Computed properties of RuFeBr6 (R3)

The starting structure is that of FeCl3 (R-3), with Cl replaced by Br and half of the Fe replaced by Ru in one ordered arrangement.

rev-vdW-DF2: plane-wave DFT (VASP), gave the structure

Computing times, on virtual CPUs of a shared server
Method | k-points | One run
rev-vdW-DF2 (VASP) | 7×7×7 | 4.5 min on 16 CPUs
One run is the wall time to compute the 8-atom cell from scratch, at fixed geometry with those k-points, plus any analysis of its bands, orbitals and charges, which differs between methods.

rev-vdW-DF2 often misses the gap of magnetic compounds like this one. The spins were started parallel, and another order may lie lower.

Property | rev-vdW-DF2

The crystal is trigonal (R3). Its primitive cell in extended XYZ format, in Å:
8
Lattice="3.1796 1.8358 5.9048 -3.1796 1.8358 5.9048 0 -3.6715 5.9048" pbc="T T T"
Fe 0 0 5.906
Br 1.086 1.738 10.379
Br -2.049 0.071 10.379
Br -0.969 1.871 7.335
Br 2.105 -0.096 7.335
Br -1.136 -1.775 7.335
Br 0.963 -1.81 10.379
Ru 0 0 11.809